Relaxed structures: Mg2CuAl

Films of Mg2CuAl with (110) faces were cut to different thicknesses. Each has the bulk's composition, and bare surfaces. The in-plane lattice was held at the bulk's, and all atoms relaxed.

Mg2CuAl (P4mm), relaxed in PBEsol (VASP):
{"group": "P4mm", "cell": {"a": 2.968, "c": 7.846}, "sites": [["Al", "1b", 0.5, 0.5, 0.2771], ["Cu", "1a", 0, 0, 0.4593], ["Mg", "1a", 0, 0, 0.9994], ["Mg", "1b", 0.5, 0.5, 0.6836]]}

The (110) surface of Mg2CuAl (P4mm), 4.2 Å film, relaxed in r2SCAN (VASP):
8
Lattice="7.834 0 0 0 4.1949 0 0 0 15.1219" pbc="T T F"
Al 5.596 0 6.223
Mg 2.615 0 6.448
Mg 7.545 2.097 6.436
Cu 4.461 2.097 6.706
Cu 4.461 0 8.416
Mg 7.545 0 8.686
Mg 2.615 2.097 8.674
Al 5.596 2.097 8.899

The (110) surface of Mg2CuAl (P4mm), 4.2 Å film, relaxed in PBEsol (VASP):
8
Lattice="7.8461 0 0 0 4.1971 0 0 0 15.1219" pbc="T T F"
Mg 2.561 0 6.412
Al 5.646 0 6.372
Mg 7.699 2.099 6.424
Cu 4.342 2.099 6.706
Cu 4.342 0 8.416
Mg 7.699 0 8.698
Mg 2.561 2.099 8.709
Al 5.646 2.099 8.75

The (110) surface of Mg2CuAl (P4mm), 6.4 Å film, relaxed in r2SCAN (VASP):
12
Lattice="7.834 0 0 0 4.1949 0 0 0 17.2437" pbc="T T F"
Mg 2.612 0 6.34
Mg 7.613 2.097 6.296
Al 5.593 0 6.489
Cu 4.354 2.097 6.665
Mg 0.039 0 8.622
Cu 4.217 0 8.622
Mg 2.44 2.097 8.622
Al 5.778 2.097 8.622
Cu 4.354 2.097 10.579
Al 5.593 0 10.754
Mg 2.612 0 10.904
Mg 7.613 2.097 10.948

The (110) surface of Mg2CuAl (P4mm), 6.4 Å film, relaxed in PBEsol (VASP):
12
Lattice="7.8461 0 0 0 4.1971 0 0 0 17.2437" pbc="T T F"
Mg 2.589 0 6.346
Mg 7.676 2.099 6.307
Al 5.61 0 6.529
Cu 4.334 2.099 6.697
Mg 0.071 0 8.622
Cu 4.19 0 8.622
Mg 2.418 2.099 8.622
Al 5.8 2.099 8.622
Cu 4.334 2.099 10.547
Al 5.61 0 10.715
Mg 2.589 0 10.898
Mg 7.676 2.099 10.937

The (110) surface of Mg2CuAl (P4mm), 8.5 Å film, relaxed in r2SCAN (VASP):
16
Lattice="7.834 0 0 0 4.1949 0 0 0 19.3656" pbc="T T F"
Mg 2.611 0 6.339
Mg 7.61 2.097 6.309
Al 5.576 0 6.451
Cu 4.342 2.097 6.693
Mg 0.033 0 8.558
Mg 2.44 2.097 8.586
Cu 4.238 0 8.651
Al 5.749 2.097 8.691
Al 5.749 0 10.675
Cu 4.238 2.097 10.715
Mg 2.44 0 10.78
Mg 0.033 2.097 10.808
Cu 4.342 0 12.672
Al 5.576 2.097 12.915
Mg 2.611 2.097 13.027
Mg 7.61 0 13.056

The (110) surface of Mg2CuAl (P4mm), 8.5 Å film, relaxed in PBEsol (VASP):
16
Lattice="7.8461 0 0 0 4.1971 0 0 0 19.3656" pbc="T T F"
Mg 2.604 0 6.329
Mg 7.641 2.099 6.292
Al 5.585 0 6.449
Cu 4.334 2.099 6.711
Mg 0.046 0 8.552
Cu 4.241 0 8.637
Mg 2.445 2.099 8.592
Al 5.754 2.099 8.698
Al 5.754 0 10.668
Cu 4.241 2.099 10.729
Mg 2.445 0 10.774
Mg 0.046 2.099 10.813
Cu 4.334 0 12.654
Al 5.585 2.099 12.916
Mg 2.604 2.099 13.037
Mg 7.641 0 13.073
